Relaxed structures: ZrSSe

Sheets with different numbers of (0001) layers were taken from layered ZrSSe, stacked as in the bulk. Each sheet stands free in vacuum, and its atoms and in-plane lattice relaxed.

A sheet of ZrSSe (P3m1), 1 layer, relaxed in PBE+D3(BJ) (GPAW):
3
Lattice="3.696 0 0 -1.848 3.2008 0 0 0 16.0563" pbc="T T F"
Se 0 0 6.503
Zr 0 2.134 8.151
S 1.848 1.067 9.551

A sheet of ZrSSe (P3m1), 3 layers, relaxed in PBE+D3(BJ) (GPAW):
9
Lattice="3.686 0 0 -1.843 3.1922 0 0 0 27.8288" pbc="T T F"
Se 0 0 6.49
Zr 0 2.128 8.139
S 1.843 1.064 9.543
Se 0 0 12.39
Zr 0 2.128 14.034
S 1.843 1.064 15.439
Se 0 0 18.286
Zr 0 2.128 19.932
S 1.843 1.064 21.338

A sheet of ZrSSe (P3m1), 5 layers, relaxed in PBE+D3(BJ) (GPAW):
15
Lattice="3.684 0 0 -1.842 3.1904 0 0 0 39.6014" pbc="T T F"
Se 0 0 6.486
Zr 0 2.127 8.137
S 1.842 1.063 9.542
Se 0 0 12.389
Zr 0 2.127 14.034
S 1.842 1.063 15.44
Se 0 0 18.277
Zr 0 2.127 19.922
S 1.842 1.063 21.327
Se 0 0 24.164
Zr 0 2.127 25.809
S 1.842 1.063 27.214
Se 0 0 30.058
Zr 0 2.127 31.704
S 1.842 1.063 33.112
